Cd4SnSe5 (I4/mmm)

This crystal was derived from Pb4SnSe5 (I4/mmm; itself made from Pb4SnS5 by substitution) by replacing Pb by Cd.

Method
We optimised the atoms and lattice with plane-wave PBEsol in VASP, keeping the symmetry. For comparison we relaxed it with the machine-learned potential PET-OMat-S.

Computing times, on virtual CPUs of a shared server
Method | k-points | One run
PBEsol (VASP) | 8×8×8 | 4.2 min on 2 CPUs
PET-OMat-S | n/a | under 1 s on 1 CPU
One run is the wall time to compute the 10-atom cell from scratch, at fixed geometry with those k-points, plus any analysis of its bands, orbitals and charges, which differs between methods.

The density of states is a broadened average over interpolated bands, and can be 20% or more from the value at the Fermi level itself.

Structure
The crystal is tetragonal (I4/mmm). Its primitive cell in JSON:
{"lattice_angstrom": [[0.0, -4.0354, 0.0], [-4.0354, 0.0, 0.0], [2.0177, -2.0177, -14.1952]], "species": ["Se", "Se", "Se", "Se", "Se", "Sn", "Cd", "Cd", "Cd", "Cd"], "fractional": [[0.5, 0.5, 0.0], [0.7004, 0.2996, 0.5992], [0.1019, 0.8981, 0.7962], [0.8981, 0.1019, 0.2038], [0.2996, 0.7004, 0.4008], [0.0, 0.0, 0.0], [0.3977, 0.6023, 0.2046], [0.7988, 0.2012, 0.4024], [0.2012, 0.7988, 0.5976], [0.6023, 0.3977, 0.7954]]}

Properties
Formation energy (eV/atom): PBEsol gives −0.464, PET-OMat-S gives −0.470
Volume per atom (Å³): PBEsol gives 23.12, PET-OMat-S gives 24.50
Bulk modulus (GPa): PET-OMat-S gives 55
Density of states at E_F (states/eV per atom): PBEsol gives 0.17

It has no band gap in PBEsol.

Stability
At 0 K, PET-OMat-S finds it unstable, with imaginary vibration in a supercell of 40 atoms (down to 31i cm⁻¹).